Relaxed structures: Mn3CoSi

Films of Mn3CoSi with (001) faces were cut to different thicknesses. Each has the bulk's composition, and bare surfaces. Indices refer to the conventional cell of the ordered crystal (P213). The in-plane lattice was held at the bulk's, and all atoms relaxed.

Mn3CoSi (P213), spin-polarized, relaxed in r2SCAN (doubtful):
{"group": "P2_13", "cell": {"a": 6.383}, "sites": [["Co", "4a", 0.1784, 0.1784, 0.1784], ["Mn", "12b", 0.0433, 0.1235, 0.7977], ["Si", "4a", 0.0657, 0.9343, 0.4343]]}

The (001) surface of Mn3CoSi (P213), 6.0 Å film, spin-polarized, relaxed in PBEsol (doubtful):
20
Lattice="5.9702 0 0 0 5.9702 0 0 0 18.3614" pbc="T T F"
Mn 3.173 0.674 6.457
Co 1.002 1.879 6.643
Mn 1.09 4.301 7.142
Si 5.54 0.32 7.21
Mn 4.871 2.876 7.243
Mn 3.619 4.799 7.916
Si 2.589 2.562 7.997
Mn 1.736 0.289 8.562
Co 4.096 1.075 8.833
Mn 0.306 2.12 9.106
Mn 5.664 5.105 9.255
Co 1.874 4.06 9.528
Mn 4.234 3.275 9.799
Mn 2.352 1.814 10.446
Si 3.381 5.547 10.365
Mn 1.099 5.861 11.119
Mn 4.881 1.316 11.22
Si 0.43 3.306 11.152
Co 4.968 4.864 11.719
Mn 2.797 3.659 11.904

The (001) surface of Mn3CoSi (P213), 6.0 Å film, spin-polarized, relaxed in r2SCAN (doubtful):
20
Lattice="6.383 0 0 0 6.383 0 0 0 18.3614" pbc="T T F"
Mn 3.389 0.832 6.293
Co 1.104 1.943 6.656
Mn 5.122 2.853 6.874
Mn 1.026 4.557 7.149
Si 5.876 0.366 7.178
Mn 3.905 5.116 7.83
Si 2.774 2.759 8.028
Mn 1.905 0.321 8.441
Co 4.329 1.164 8.789
Mn 0.316 2.43 8.92
Mn 6.067 5.621 9.442
Co 2.054 4.355 9.573
Mn 4.478 3.512 9.92
Si 3.609 5.95 10.334
Mn 2.478 1.925 10.531
Mn 5.357 1.366 11.212
Si 0.507 3.558 11.184
Mn 1.261 6.045 11.488
Co 5.279 5.134 11.705
Mn 2.994 4.023 12.068

The (001) surface of Mn3CoSi (P213), 9.0 Å film, spin-polarized, relaxed in PBEsol (doubtful):
30
Lattice="5.9702 0 0 0 5.9702 0 0 0 21.3465" pbc="T T F"
Mn 2.924 0.589 6.53
Co 0.775 1.598 6.93
Si 5.378 5.765 6.902
Mn 4.907 3.304 7.327
Mn 1.237 4.331 7.288
Mn 3.435 4.858 7.941
Si 2.641 2.54 8.07
Co 4.36 1.172 8.52
Mn 1.463 0.444 8.857
Mn 0.335 2.577 8.945
Mn 5.701 4.991 9.27
Co 1.969 4.121 9.658
Mn 4.241 3.232 9.997
Si 3.52 5.686 10.16
Mn 2.467 1.833 10.589
Mn 5.452 1.152 10.757
Si 0.535 3.269 11.187
Mn 1.256 5.724 11.349
Co 4.954 4.835 11.688
Mn 2.716 3.964 12.077
Mn 3.321 0.408 12.401
Mn 4.448 2.542 12.49
Co 1.375 1.813 12.826
Si 5.626 0.445 13.277
Mn 0.45 4.097 13.406
Mn 1.922 5.652 14.019
Mn 4.222 4.624 14.059
Co 3.76 1.387 14.417
Si 2.393 3.19 14.445
Mn 5.909 2.396 14.816

The (001) surface of Mn3CoSi (P213), 11.9 Å film, spin-polarized, relaxed in PBEsol (doubtful):
40
Lattice="5.9702 0 0 0 5.9702 0 0 0 24.3317" pbc="T T F"
Co 0.907 1.775 6.721
Mn 2.861 0.346 6.787
Mn 4.574 2.627 6.807
Si 5.365 0.245 7.13
Mn 0.815 4.268 7.244
Mn 3.879 4.522 8.006
Si 2.479 2.581 8.056
Mn 1.371 0.45 8.766
Co 4.036 1.137 8.787
Mn 0.007 2.596 8.81
Mn 5.606 5.15 9.399
Co 1.86 4.149 9.518
Mn 4.031 3.117 10.258
Si 3.333 5.646 10.262
Mn 2.082 1.813 10.396
Mn 5.475 1.196 10.771
Si 0.359 3.439 11.076
Mn 1.232 5.703 11.496
Co 4.819 4.939 11.767
Mn 2.586 4.002 12.027
Mn 3.384 1.017 12.305
Co 1.151 1.954 12.565
Mn 4.738 2.718 12.836
Si 5.611 0.454 13.256
Mn 0.495 4.182 13.561
Mn 3.889 4.798 13.936
Mn 1.939 0.132 14.073
Si 2.637 2.661 14.07
Co 4.111 1.163 14.813
Mn 0.365 2.165 14.933
Co 1.934 4.122 15.544
Mn 5.963 5.581 15.522
Mn 4.599 3.435 15.566
Mn 2.091 1.537 16.326
Si 3.491 5.567 16.276
Mn 5.155 1.283 17.087
Si 0.605 3.23 17.201
Mn 3.11 3.331 17.544
Mn 1.396 5.612 17.525
Co 5.063 4.76 17.61
